Trigonal Cd6MgS7 from first principles

Cd6MgS7 was modelled from Cd6ZnTe7 (R3m; itself made from CdTe by substitution) by replacing Te by S, then replacing Zn by Mg.

How was it computed?
Structure relaxed by PBEsol in our DFT code. Also run on that structure: G0W0@r2SCAN (VASP). Relaxed separately: the machine-learned potential PET-MAD-S 1.6.

Computing times, on virtual CPUs of a shared AMD EPYC server
Method | k-points | One run
PBEsol (our DFT code) | 7×7×7 | 2.3 min on 1 CPU
r2SCAN (our DFT code) | 7×7×7 | 80 s on 2 CPUs
TASK (VASP) | 7×7×7 | not given
HSE06 (our DFT code) | 4×4×4 | 97 s on 4 CPUs
r2SCAN0 (our DFT code) | 4×4×4 | 1.9 min on 6 CPUs
G0W0@r2SCAN (VASP) | 3×3×3 | not given
PET-MAD-S 1.6 | n/a | under 1 s on 1 CPU
One run is the wall time to compute the 14-atom cell from scratch, at fixed geometry with those k-points, plus any analysis of its bands, orbitals and charges, which differs between methods.

The G0W0@r2SCAN gap is rough, as its basis and k-mesh aren't fully converged. The formation energy's elemental references include the S8 molecule.

What does the calculation predict?
Method | Band gap (eV) | Formation energy (eV/atom) | Volume per atom (Å³) | Bulk modulus (GPa)
PBEsol | 1.17 | −0.754 | 24.39 | 61
G0W0@r2SCAN | 2.35 | n/a | n/a | n/a
PET-MAD-S 1.6 | n/a | −0.947 | 24.98 | 60

In PBEsol the gap is direct; the valence edge is mainly S p; the conduction edge is mainly Cd s and S s. r2SCAN0 typically makes a semiconductor's gap 0.7 eV too wide. The hybrid r2SCAN0 in our DFT code disagrees on the band gap, giving 3.26 eV.

What is known of its stability?
At 0 K, PBEsol finds a vibration that is very soft or unstable, though r2SCAN in our DFT code finds no imaginary vibration at the zone centre.

Where are the atoms?
The crystal is trigonal, R3m (No. 160, hexagonal axes), with a = 4.103 Å, c = 70.252 Å. Its sites are Mg 3a (0, 0, 0.1432); Cd 3a (0, 0, 0.0002), 3a (0, 0, 0.2855), 3a (0, 0, 0.5708), 3a (0, 0, 0.8560), 3a (0, 0, 0.4295), 3a (0, 0, 0.7149); S 3a (0, 0, 0.9643), 3a (0, 0, 0.2496), 3a (0, 0, 0.5349), 3a (0, 0, 0.8201), 3a (0, 0, 0.1084), 3a (0, 0, 0.3937), 3a (0, 0, 0.6790).